Relaxed structures: Sr2SiS4

In Sr2SiS4, one S atom in 16 (site 2 of 3) was replaced by O or Bi. All runs used one cell of 28 atoms, in which the atoms and the lattice relaxed.

O substituting for S (site 2 of 3) in Sr2SiS4 (P21/m), 1 in 16, relaxed in HSE06:
28
Lattice="4.0334 0 7.8581 -6.5905 6.68 -0.0158 -6.5905 -6.68 -0.0158" pbc="T T T"
O -2.769 1.67 0.019
Sr -5.253 -5.01 0.346
S -10.761 -1.639 0.45
Sr -5.126 1.67 0.388
S -4.171 -1.701 0.466
Si -2.115 1.67 1.464
Si -8.551 1.67 1.593
S -7.391 -3.379 1.869
S -0.8 0.039 1.885
S -7.316 0.02 2.071
S -7.316 3.32 2.071
S -3.689 -5.01 2.841
S -3.642 1.67 2.985
Sr -9.458 -1.74 3.341
Sr -2.868 -1.6 3.356
Sr 0.262 1.67 4.307
Sr -6.249 1.67 4.44
S -5.438 -1.695 4.977
S -5.438 5.035 4.977
S -1.822 -3.306 5.782
S -8.412 -0.034 5.766
S -1.753 0.004 5.785
S -1.753 3.336 5.785
Si -7.142 -1.664 6.239
Si -0.552 -1.676 6.255
Sr -3.836 -1.506 7.447
S -4.903 1.67 7.363
Sr -3.836 4.846 7.447

O substituting for S (site 2 of 3) in Sr2SiS4 (P21/m), 1 in 16, relaxed in PBEsol:
28
Lattice="3.9389 0 7.7262 -6.4954 6.5697 0.0149 -6.4954 -6.5697 0.0149" pbc="T T T"
Sr -5.174 -4.927 0.377
Sr -5.073 1.642 0.41
S -4.125 -1.68 0.509
S -10.62 -1.605 0.524
Si -2.067 1.642 1.443
Si -8.408 1.642 1.621
S -7.247 -3.298 1.9
S -0.751 0.013 1.885
S -7.171 -0.012 2.091
S -7.171 3.297 2.091
S -3.633 -4.927 2.856
S -3.597 1.642 2.969
Sr -9.349 -1.708 3.321
Sr -2.854 -1.577 3.306
Sr 0.276 1.642 4.299
Sr -6.159 1.642 4.426
S -5.397 -1.679 4.894
S -5.397 4.964 4.894
S -1.868 -3.286 5.687
S -8.363 0.001 5.702
S -1.806 0.032 5.693
S -1.806 3.253 5.693
Si -7.096 -1.636 6.173
Si -0.6 -1.649 6.158
S -4.855 1.642 7.249
Sr -3.818 -1.497 7.352
Sr -3.818 4.782 7.352
O 1.22 1.642 7.705

O substituting for S (site 2 of 3) in Sr2SiS4 (P21/m), 1 in 16, relaxed in r2SCAN:
28
Lattice="4.0053 0 7.83 -6.5763 6.6747 0.0005 -6.5763 -6.6747 0.0005" pbc="T T T"
O -2.749 1.669 0.007
Sr -5.249 -5.006 0.363
Sr -5.126 1.669 0.396
S -4.17 -1.688 0.48
S -10.747 -1.649 0.48
Si -2.102 1.669 1.462
Si -8.521 1.669 1.617
S -7.367 -3.372 1.894
S -0.791 0.035 1.893
S -7.29 0.014 2.091
S -7.29 3.323 2.091
S -3.675 -5.006 2.853
S -3.639 1.669 2.979
Sr -9.463 -1.735 3.343
Sr -2.887 -1.603 3.343
Sr 0.283 1.669 4.334
Sr -6.227 1.669 4.461
S -5.45 -1.703 4.971
S -5.45 5.04 4.971
S -1.843 -3.31 5.767
S -8.42 -0.027 5.768
S -1.783 0.01 5.766
S -1.783 3.327 5.766
Si -7.157 -1.667 6.237
Si -0.581 -1.67 6.236
Sr -3.842 -1.515 7.441
S -4.908 1.669 7.353
Sr -3.842 4.853 7.441

Bi substituting for S (site 2 of 3) in Sr2SiS4 (P21/m), 1 in 16, spin-polarized, relaxed in HSE06:
28
Lattice="4.1301 0 8.0077 -6.6687 6.7393 -0.057 -6.6687 -6.7393 -0.057" pbc="T T T"
Sr -5.425 -5.054 0.33
S -10.852 -1.858 0.371
S -4.184 -1.511 0.428
Sr -5.342 1.685 0.361
Si -8.717 1.685 1.592
Si -2.083 1.685 1.621
S -7.506 -3.362 1.996
S -7.458 0.044 2.076
S -0.838 -0.008 2.053
S -7.458 3.326 2.076
S -3.789 -5.054 2.856
S -3.764 1.685 2.931
Sr -9.565 -1.656 3.42
Sr -2.897 -1.714 3.477
Sr 0.118 1.685 4.318
Sr -6.324 1.685 4.512
S -5.434 -1.628 5.067
S -5.434 4.997 5.067
S -1.724 -3.297 5.943
S -8.392 -0.073 5.886
S -1.775 -0.021 5.866
S -1.775 3.391 5.866
Si -7.149 -1.735 6.31
Si -0.48 -1.635 6.367
Bi 1.963 1.685 7.053
S -4.969 1.685 7.516
Sr -3.825 -1.499 7.576
Sr -3.825 4.869 7.576

Bi substituting for S (site 2 of 3) in Sr2SiS4 (P21/m), 1 in 16, spin-polarized, relaxed in PBEsol:
28
Lattice="4.0364 0 7.8896 -6.5704 6.6146 -0.0288 -6.5704 -6.6146 -0.0288" pbc="T T T"
Sr -5.338 -4.961 0.362
S -10.708 -1.82 0.445
Sr -5.264 1.654 0.393
S -4.137 -1.487 0.474
Si -8.567 1.654 1.628
Si -2.044 1.654 1.594
S -7.363 -3.263 1.997
S -0.793 -0.044 2.026
S -7.304 0.011 2.107
S -7.304 3.296 2.107
S -3.734 -4.961 2.881
S -3.7 1.654 2.953
Sr -2.886 -1.676 3.421
Sr -9.456 -1.631 3.392
Sr 0.089 1.654 4.25
Sr -6.231 1.654 4.505
S -5.382 -1.621 4.997
S -5.382 4.929 4.997
S -8.338 -0.043 5.83
S -1.822 0.016 5.788
S -1.822 3.291 5.788
S -1.768 -3.264 5.858
Si -7.094 -1.711 6.253
Si -0.523 -1.597 6.282
Bi -4.653 -4.961 6.884
S -4.915 1.654 7.421
Sr -3.797 -1.474 7.493
Sr -3.797 4.781 7.493

Bi substituting for S (site 2 of 3) in Sr2SiS4 (P21/m), 1 in 16, spin-polarized, relaxed in r2SCAN:
28
Lattice="4.1041 0 7.9887 -6.6572 6.7302 -0.0411 -6.6572 -6.7302 -0.0411" pbc="T T T"
Sr -5.411 -5.048 0.341
S -10.85 -1.824 0.402
S -4.193 -1.541 0.444
Sr -5.343 1.683 0.378
Si -8.688 1.683 1.614
Si -2.066 1.683 1.639
S -7.481 -3.348 2.022
S -7.432 0.037 2.097
S -0.824 -0.017 2.063
S -7.432 3.328 2.097
S -3.774 -5.048 2.868
S -3.751 1.683 2.953
Sr -9.578 -1.654 3.418
Sr -2.921 -1.711 3.459
Sr 0.124 1.683 4.322
Sr -6.305 1.683 4.534
S -5.448 -1.651 5.067
S -5.448 5.016 5.067
S -1.745 -3.302 5.92
S -8.403 -0.063 5.879
S -1.802 -0.015 5.862
S -1.802 3.38 5.862
Si -7.168 -1.73 6.312
Si -0.511 -1.635 6.353
Bi 1.936 1.683 7.051
S -4.966 1.683 7.511
Sr -3.83 -1.505 7.577
Sr -3.83 4.871 7.577
